FeCu4Al5 (P4/mmm)

The starting structure is that of AlCu (Pm-3m), with 1/5 of the Cu replaced by Fe in one ordered arrangement.

We optimised the atoms and lattice with plane-wave PBEsol, keeping the symmetry. For comparison we relaxed it with the machine-learned potential PET-OMat-S.

Computing times, on virtual CPUs of a shared Intel Xeon (Granite Rapids) server
Method | k-points | One run
PBEsol | 11×11×2 | 45 s on 1 CPU
r2SCAN | 11×11×2 | 45 s on 1 CPU
PET-OMat-S | n/a | under 1 s on 1 CPU
One run is the wall time to compute the 10-atom cell from scratch, at fixed geometry with those k-points, plus any analysis of its bands, orbitals and charges, which differs between methods.

The density of states is a broadened average over interpolated bands, and can be 20% or more from the value at the Fermi level itself. The properties listed below are for a state with no moment on Fe.

The crystal is tetragonal (P4/mmm). Its primitive cell in extended XYZ format, in Å:
10
Lattice="2.9399 0 0 0 2.9399 0 0 0 14.5174" pbc="T T T"
Al 0 0 13.211
Al 0 0 1.307
Al 0 0 4.293
Al 0 0 7.259
Al 0 0 10.224
Fe 1.47 1.47 0
Cu 1.47 1.47 2.822
Cu 1.47 1.47 5.807
Cu 1.47 1.47 8.711
Cu 1.47 1.47 11.696

Property | Method and value
Formation energy (eV/atom) | PBEsol gives −0.251, PET-OMat-S gives −0.238
Volume per atom (Å³) | PBEsol gives 12.55, PET-OMat-S gives 12.89
Bulk modulus (GPa) | PBEsol gives 143, PET-OMat-S gives 128
Density of states at E_F (states/eV per atom) | PBEsol gives 0.25
Shear modulus (GPa) | PBEsol gives 59, PET-OMat-S gives 43
Debye temperature from elasticity (K) | PBEsol gives 454, PET-OMat-S gives 392
Highest phonon at Γ (cm⁻¹) | PBEsol gives 425, PET-OMat-S gives 401

It has no band gap in PBEsol. The force field EAM has no result, as it relaxes the parent to another structure.

At 0 K, PBEsol finds no imaginary vibration at the zone centre, though PET-OMat-S finds a vibration that is very soft or unstable.